Relaxed structures: InGaSSe

In InGaSSe, one S atom in 8 (next to 3 In) was replaced by Cl, As or Br. All runs used one cell of 32 atoms, in which the atoms and the lattice relaxed.

InGaSSe (P3m1), relaxed in PBE+D3(BJ) (GPAW):
{"group": "P3m1", "cell": {"a": 3.814, "c": 16.182}, "sites": [["Ga", "1a", 0, 0, 0.6719], ["Ga", "1a", 0, 0, 0.8236], ["In", "1c", "2/3", "1/3", 0.1612], ["In", "1c", "2/3", "1/3", 0.3328], ["S", "1a", 0, 0, 0.0856], ["S", "1c", "2/3", "1/3", 0.6103], ["Se", "1a", 0, 0, 0.4191], ["Se", "1c", "2/3", "1/3", 0.8954]]}

Cl substituting for S (next to 3 In) in InGaSSe (P3m1), 1 in 8, spin-polarized, relaxed in PBE+D3(BJ) (GPAW):
{"group": "P3m1", "cell": {"a": 7.643, "c": 16.208}, "sites": [["Cl", "1a", 0, 0, 0.924], ["Ga", "1a", 0, 0, 0.1782], ["Ga", "1a", 0, 0, 0.3298], ["Ga", "3d", 0, 0.5, 0.3292], ["Ga", "3d", 0.5001, 0.0003, 0.1776], ["In", "1c", "2/3", "1/3", 0.6679], ["In", "1c", "2/3", "1/3", 0.8396], ["In", "3d", 0.1688, 0.3376, 0.6635], ["In", "3d", 0.1741, 0.3482, 0.8345], ["S", "1c", "2/3", "1/3", 0.3904], ["S", "3d", 0.0011, 0.5005, 0.9147], ["S", "3d", 0.1669, 0.3339, 0.3905], ["Se", "1a", 0, 0, 0.5803], ["Se", "1c", "2/3", "1/3", 0.1056], ["Se", "3d", 0.1666, 0.3333, 0.1063], ["Se", "3d", 0.5026, 0.0052, 0.5784]]}

As substituting for S (next to 3 In) in InGaSSe (P3m1), 1 in 8, spin-polarized, relaxed in PBE+D3(BJ) (GPAW):
{"group": "P3m1", "cell": {"a": 7.693, "c": 15.898}, "sites": [["As", "1a", 0, 0, 0.9299], ["Ga", "1a", 0, 0, 0.1754], ["Ga", "1a", 0, 0, 0.3298], ["Ga", "3d", 0.0001, 0.5001, 0.1739], ["Ga", "3d", 0.0005, 0.5003, 0.3291], ["In", "1c", "2/3", "1/3", 0.6656], ["In", "1c", "2/3", "1/3", 0.8404], ["In", "3d", 0.1618, 0.3235, 0.8416], ["In", "3d", 0.168, 0.3359, 0.6665], ["S", "1c", "2/3", "1/3", 0.3897], ["S", "3d", 0.0015, 0.5007, 0.9126], ["S", "3d", 0.1669, 0.3337, 0.3904], ["Se", "1a", 0, 0, 0.5807], ["Se", "1c", "2/3", "1/3", 0.1026], ["Se", "3d", 0.166, 0.332, 0.1029], ["Se", "3d", 0.5001, 0.0002, 0.5782]]}

Br substituting for S (next to 3 In) in InGaSSe (P3m1), 1 in 8, spin-polarized, relaxed in PBE+D3(BJ) (GPAW):
{"group": "P3m1", "cell": {"a": 7.654, "c": 16.277}, "sites": [["Br", "1a", 0, 0, 0.9282], ["Ga", "1a", 0, 0, 0.1796], ["Ga", "1a", 0, 0, 0.3306], ["Ga", "3d", 0.5002, 0.0004, 0.33], ["Ga", "3d", 0.5005, 0.0009, 0.1791], ["In", "1c", "2/3", "1/3", 0.6671], ["In", "1c", "2/3", "1/3", 0.8381], ["In", "3d", 0.1679, 0.3357, 0.6621], ["In", "3d", 0.178, 0.3561, 0.8317], ["S", "1c", "2/3", "1/3", 0.3912], ["S", "3d", 0, 0.5, 0.9132], ["S", "3d", 0.167, 0.3339, 0.3908], ["Se", "1a", 0, 0, 0.578], ["Se", "1c", "2/3", "1/3", 0.1069], ["Se", "3d", 0.1669, 0.3337, 0.1084], ["Se", "3d", 0.5025, 0.005, 0.5781]]}
